Computed properties of CoNi4Al2Si3 (Amm2)

CoNi4Al2Si3 was modelled from CoNi4Al5 (Cmmm; itself made from NiAl by substitution) by replacing 60% of the Al by Si in an ordered pattern.

Method
We optimised the atoms and lattice with plane-wave PBEsol in VASP, keeping the symmetry. For comparison we relaxed it with the machine-learned potential MACE-MPA-0.

Computing times, on virtual CPUs of a shared Intel Xeon server
Method | k-points | One run
PBEsol (VASP) | 11×8×8 | 2.3 min on 4 CPUs
SCAN (VASP) | 11×8×8 | 4.4 min on 6 CPUs
MACE-MPA-0 | n/a | under 1 s on 1 CPU
One run is the wall time to compute the 10-atom cell from scratch, at fixed geometry with those k-points, plus any analysis of its bands, orbitals and charges, which differs between methods.

The properties listed below are for a state with no moment on Co or Ni. The density of states is a broadened average over interpolated bands, and can be 20% or more from the value at the Fermi level itself.

Structure
data_CoNi4Al2Si3
_symmetry_space_group_name_H-M 'Amm2'
_symmetry_Int_Tables_number 38
_cell_length_a 2.811
_cell_length_b 3.973
_cell_length_c 19.791
_cell_angle_alpha 90
_cell_angle_beta 90
_cell_angle_gamma 90
loop_
_atom_site_label
_atom_site_fract_x
_atom_site_fract_y
_atom_site_fract_z
Al1 0.5 0 0.499
Si1 0.5 0 0.9049
Si2 0.5 0 0.2969
Al2 0.5 0 0.7015
Si3 0.5 0 0.0981
Co1 0 0 0.0006
Ni1 0 0 0.3931
Ni2 0 0 0.807
Ni3 0 0 0.1982
Ni4 0 0 0.6006

Stability
At 0 K, MACE-MPA-0 finds it unstable, with imaginary vibration at the zone centre (down to 26i cm⁻¹). Its PBEsol energy of mixing from CoNi4Al5 and CoNi4Si5 in the Cmmm structure is −49 meV/atom.

Properties
Formation energy (eV/atom): PBEsol gives −0.570, MACE-MPA-0 gives −0.489
Volume per atom (Å³): PBEsol gives 11.05, MACE-MPA-0 gives 11.31
Density of states within 0.4 eV of E_F (states/eV per atom): PBEsol gives 0.39

It has no band gap in PBEsol, and the states at the Fermi level are mainly Ni d and Co d.